Ba2HgFeS4 (P4/mmm)

The starting structure is that of HgBa2CuO4 (P4/mmm), with Cu replaced by Fe and O replaced by S.

Method
PBEsol: plane-wave DFT, gave the structure
HSEsol: hybrid DFT, at the PBEsol geometry
SevenNet-l3i5: machine-learned potential, relaxed for itself

Computing times, on virtual CPUs of a shared Intel Xeon (Granite Rapids) server
Method | k-points | One run
PBEsol | 8×8×4 | 2.4 min on 1 CPU
r2SCAN | 8×8×4 | 2.2 min on 2 CPUs
HSEsol | 5×5×2 | 6.5 min on 2 CPUs
SevenNet-l3i5 | n/a | under 1 s on 1 CPU
One run is the wall time to compute the 8-atom cell from scratch, at fixed geometry with those k-points, plus any analysis of its bands, orbitals and charges, which differs between methods.

The density of states is a broadened average over interpolated bands, and can be 20% or more from the value at the Fermi level itself. The formation energy's elemental references include the S8 molecule. Bulk Ba2HgFeS4 was computed with parallel spins. At its relaxed geometry under PBEsol, the lower of two antiparallel starts ends about 90 meV per magnetic atom higher, and no other order was tried.

Structure
The crystal is tetragonal, P4/mmm (No. 123), with a = 4.541 Å, c = 10.588 Å. Its sites are S 2g (0, 0, 0.2232), 2e (0, 1/2, 1/2); Fe 1b (0, 0, 1/2); Ba 2h (1/2, 1/2, 0.2996); Hg 1a (0, 0, 0).

Stability
At 0 K, PBEsol finds no imaginary vibration at the zone centre, though SevenNet-l3i5 finds it unstable, with imaginary vibration at the zone centre (down to 43i cm⁻¹).

Properties
Property | PBEsol | HSEsol | SevenNet-l3i5
Formation energy (eV/atom) | −1.158 | n/a | −1.094
Spin moment per atom (μB) | 0.40 | 0.46 | n/a
Volume per atom (Å³) | 27.29 | n/a | 29.62
Bulk modulus (GPa) | 38 | n/a | 40
Density of states at E_F (states/eV per atom) | 0.31 | n/a | n/a
Shear modulus (GPa) | 12 | n/a | 12
Highest phonon at Γ (cm⁻¹) | 357 | n/a | 359

It has no band gap in PBEsol, and the states at the Fermi level are mainly Fe d.